Relaxed structures: ScVO4

In ScVO4, one V atom in 8 was replaced by Cu or Te. All runs used one cell of 48 atoms, in which the atoms and the lattice relaxed.

ScVO4 (I41/amd), relaxed in revPBE0 (our DFT code):
{"group": "I4_1/amd", "origin": 2, "cell": {"a": 6.808, "c": 6.127}, "sites": [["O", "16h", 0, 0.0585, 0.6983], ["Sc", "4b", 0, 0.25, 0.375], ["V", "4a", 0, 0.25, 0.875]]}

Cu substituting for V in ScVO4 (I41/amd), 1 in 8, relaxed in HSE06 (our DFT code):
{"group": "I-42m", "cell": {"a": 9.576, "c": 12.234}, "sites": [["Cu", "2a", 0, 0, 0], ["O", "8i", 0.0864, 0.0864, 0.8949], ["O", "8i", 0.0971, 0.0971, 0.4135], ["O", "8i", 0.1538, 0.1538, 0.7104], ["O", "8i", 0.1568, 0.1568, 0.2188], ["O", "16j", 0.0956, 0.4039, 0.3387], ["O", "16j", 0.1508, 0.3416, 0.0355], ["Sc", "4c", 0, 0.5, 0], ["Sc", "4e", 0, 0, 0.2517], ["Sc", "8i", 0.2496, 0.2496, 0.3776], ["V", "2b", 0, 0, 0.5], ["V", "4d", 0, 0.5, 0.25], ["V", "8i", 0.2483, 0.2483, 0.1257]]}

Cu substituting for V in ScVO4 (I41/amd), 1 in 8, relaxed in PBEsol (our DFT code):
{"group": "I-42m", "cell": {"a": 9.555, "c": 12.207}, "sites": [["Cu", "2a", 0, 0, 0], ["O", "8i", 0.0886, 0.0886, 0.8939], ["O", "8i", 0.098, 0.098, 0.4127], ["O", "8i", 0.1531, 0.1531, 0.711], ["O", "8i", 0.1551, 0.1551, 0.2186], ["O", "16j", 0.0963, 0.4028, 0.3395], ["O", "16j", 0.1496, 0.3422, 0.0347], ["Sc", "4c", 0, 0.5, 0], ["Sc", "4e", 0, 0, 0.2526], ["Sc", "8i", 0.2488, 0.2488, 0.8788], ["V", "2b", 0, 0, 0.5], ["V", "4d", 0, 0.5, 0.25], ["V", "8i", 0.248, 0.248, 0.1257]]}

Cu substituting for V in ScVO4 (I41/amd), 1 in 8, relaxed in r2SCAN (our DFT code):
{"group": "I-42m", "cell": {"a": 9.572, "c": 12.286}, "sites": [["Cu", "2a", 0, 0, 0], ["O", "8i", 0.0883, 0.0883, 0.8952], ["O", "8i", 0.0976, 0.0976, 0.413], ["O", "8i", 0.1533, 0.1533, 0.7104], ["O", "8i", 0.1555, 0.1555, 0.2182], ["O", "16j", 0.0962, 0.4032, 0.339], ["O", "16j", 0.15, 0.3421, 0.0351], ["Sc", "4c", 0, 0.5, 0], ["Sc", "4e", 0, 0, 0.2518], ["Sc", "8i", 0.2493, 0.2493, 0.8783], ["V", "2b", 0, 0, 0.5], ["V", "4d", 0, 0.5, 0.25], ["V", "8i", 0.2481, 0.2481, 0.1255]]}

Cu substituting for V in ScVO4 (I41/amd), 1 in 8, relaxed in r2SCAN+rVV10 (our DFT code):
{"group": "I-42m", "cell": {"a": 9.542, "c": 12.265}, "sites": [["Cu", "2a", 0, 0, 0], ["O", "8i", 0.0885, 0.0885, 0.8953], ["O", "8i", 0.0979, 0.0979, 0.413], ["O", "8i", 0.1532, 0.1532, 0.7107], ["O", "8i", 0.1552, 0.1552, 0.2185], ["O", "16j", 0.0963, 0.4029, 0.3392], ["O", "16j", 0.1497, 0.342, 0.0351], ["Sc", "4c", 0, 0.5, 0], ["Sc", "4e", 0, 0, 0.2521], ["Sc", "8i", 0.2489, 0.2489, 0.8785], ["V", "2b", 0, 0, 0.5], ["V", "4d", 0, 0.5, 0.25], ["V", "8i", 0.2479, 0.2479, 0.1257]]}

Cu substituting for V in ScVO4 (I41/amd), 1 in 8, relaxed in revPBE0 (our DFT code):
{"group": "I-42m", "cell": {"a": 9.629, "c": 12.288}, "sites": [["Cu", "2a", 0, 0, 0], ["O", "8i", 0.0861, 0.0861, 0.8949], ["O", "8i", 0.0969, 0.0969, 0.4138], ["O", "8i", 0.1538, 0.1538, 0.7098], ["O", "8i", 0.1573, 0.1573, 0.2187], ["O", "16j", 0.0955, 0.4041, 0.3385], ["O", "16j", 0.1512, 0.3416, 0.0356], ["Sc", "4c", 0, 0.5, 0], ["Sc", "4e", 0, 0, 0.251], ["Sc", "8i", 0.2488, 0.2488, 0.3774], ["V", "2b", 0, 0, 0.5], ["V", "4d", 0, 0.5, 0.25], ["V", "8i", 0.2485, 0.2485, 0.1256]]}

Cu substituting for V in ScVO4 (I41/amd), 1 in 8, relaxed in optB88-vdW (SIESTA):
{"group": "I-42m", "cell": {"a": 9.614, "c": 12.42}, "sites": [["Cu", "2a", 0, 0, 0], ["O", "8i", 0.0901, 0.0901, 0.893], ["O", "8i", 0.0982, 0.0982, 0.4129], ["O", "8i", 0.1524, 0.1524, 0.7089], ["O", "8i", 0.1548, 0.1548, 0.2184], ["O", "16j", 0.0965, 0.4024, 0.3392], ["O", "16j", 0.149, 0.342, 0.0346], ["Sc", "4c", 0, 0.5, 0], ["Sc", "4e", 0, 0, 0.2525], ["Sc", "8i", 0.2488, 0.2488, 0.8793], ["V", "2b", 0, 0, 0.5], ["V", "4d", 0, 0.5, 0.25], ["V", "8i", 0.2476, 0.2476, 0.1252]]}

Te substituting for V in ScVO4 (I41/amd), 1 in 8, spin-polarized, relaxed in HSE06 (our DFT code):
{"group": "I-42m", "cell": {"a": 9.596, "c": 12.38}, "sites": [["O", "8i", 0.096, 0.096, 0.4132], ["O", "8i", 0.0991, 0.0991, 0.8923], ["O", "8i", 0.1529, 0.1529, 0.7024], ["O", "8i", 0.1557, 0.1557, 0.2165], ["O", "16j", 0.0934, 0.4018, 0.3376], ["O", "16j", 0.1493, 0.3414, 0.0349], ["Sc", "4c", 0, 0.5, 0], ["Sc", "4e", 0, 0, 0.2575], ["Sc", "8i", 0.2473, 0.2473, 0.371], ["Te", "2a", 0, 0, 0], ["V", "2b", 0, 0, 0.5], ["V", "4d", 0, 0.5, 0.25], ["V", "8i", 0.2478, 0.2478, 0.1225]]}

Te substituting for V in ScVO4 (I41/amd), 1 in 8, spin-polarized, relaxed in PBEsol (our DFT code):
{"group": "I-42m", "cell": {"a": 9.589, "c": 12.332}, "sites": [["O", "8i", 0.0968, 0.0968, 0.4125], ["O", "8i", 0.0994, 0.0994, 0.8901], ["O", "8i", 0.1523, 0.1523, 0.7029], ["O", "8i", 0.1547, 0.1547, 0.2177], ["O", "16j", 0.0936, 0.4006, 0.3386], ["O", "16j", 0.1481, 0.3415, 0.0339], ["Sc", "4c", 0, 0.5, 0], ["Sc", "4e", 0, 0, 0.2582], ["Sc", "8i", 0.2474, 0.2474, 0.3715], ["Te", "2a", 0, 0, 0], ["V", "2b", 0, 0, 0.5], ["V", "4d", 0, 0.5, 0.25], ["V", "8i", 0.2473, 0.2473, 0.1226]]}

Te substituting for V in ScVO4 (I41/amd), 1 in 8, spin-polarized, relaxed in r2SCAN (our DFT code):
{"group": "I-42m", "cell": {"a": 9.604, "c": 12.416}, "sites": [["O", "8i", 0.0965, 0.0965, 0.4128], ["O", "8i", 0.0992, 0.0992, 0.8918], ["O", "8i", 0.1526, 0.1526, 0.7032], ["O", "8i", 0.155, 0.155, 0.2169], ["O", "16j", 0.0936, 0.4011, 0.3381], ["O", "16j", 0.1487, 0.3416, 0.0345], ["Sc", "4c", 0, 0.5, 0], ["Sc", "4e", 0, 0, 0.2577], ["Sc", "8i", 0.2474, 0.2474, 0.3713], ["Te", "2a", 0, 0, 0], ["V", "2b", 0, 0, 0.5], ["V", "4d", 0, 0.5, 0.25], ["V", "8i", 0.2476, 0.2476, 0.1227]]}

Te substituting for V in ScVO4 (I41/amd), 1 in 8, spin-polarized, relaxed in r2SCAN+rVV10 (our DFT code):
{"group": "I-42m", "cell": {"a": 9.575, "c": 12.391}, "sites": [["O", "8i", 0.0967, 0.0967, 0.4128], ["O", "8i", 0.0993, 0.0993, 0.8916], ["O", "8i", 0.1525, 0.1525, 0.7033], ["O", "8i", 0.1546, 0.1546, 0.2171], ["O", "16j", 0.0935, 0.4008, 0.3382], ["O", "16j", 0.1483, 0.3414, 0.0343], ["Sc", "4c", 0, 0.5, 0], ["Sc", "4e", 0, 0, 0.2578], ["Sc", "8i", 0.2475, 0.2475, 0.3715], ["Te", "2a", 0, 0, 0], ["V", "2b", 0, 0, 0.5], ["V", "4d", 0, 0.5, 0.25], ["V", "8i", 0.2474, 0.2474, 0.1227]]}

Te substituting for V in ScVO4 (I41/amd), 1 in 8, spin-polarized, relaxed in revPBE0 (our DFT code):
{"group": "I-42m", "cell": {"a": 9.643, "c": 12.439}, "sites": [["O", "8i", 0.0958, 0.0958, 0.4134], ["O", "8i", 0.099, 0.099, 0.8927], ["O", "8i", 0.1529, 0.1529, 0.702], ["O", "8i", 0.1562, 0.1562, 0.2164], ["O", "16j", 0.0935, 0.4021, 0.3372], ["O", "16j", 0.1496, 0.3414, 0.0352], ["Sc", "4c", 0, 0.5, 0], ["Sc", "4e", 0, 0, 0.2574], ["Sc", "8i", 0.2472, 0.2472, 0.3707], ["Te", "2a", 0, 0, 0], ["V", "2b", 0, 0, 0.5], ["V", "4d", 0, 0.5, 0.25], ["V", "8i", 0.248, 0.248, 0.1224]]}
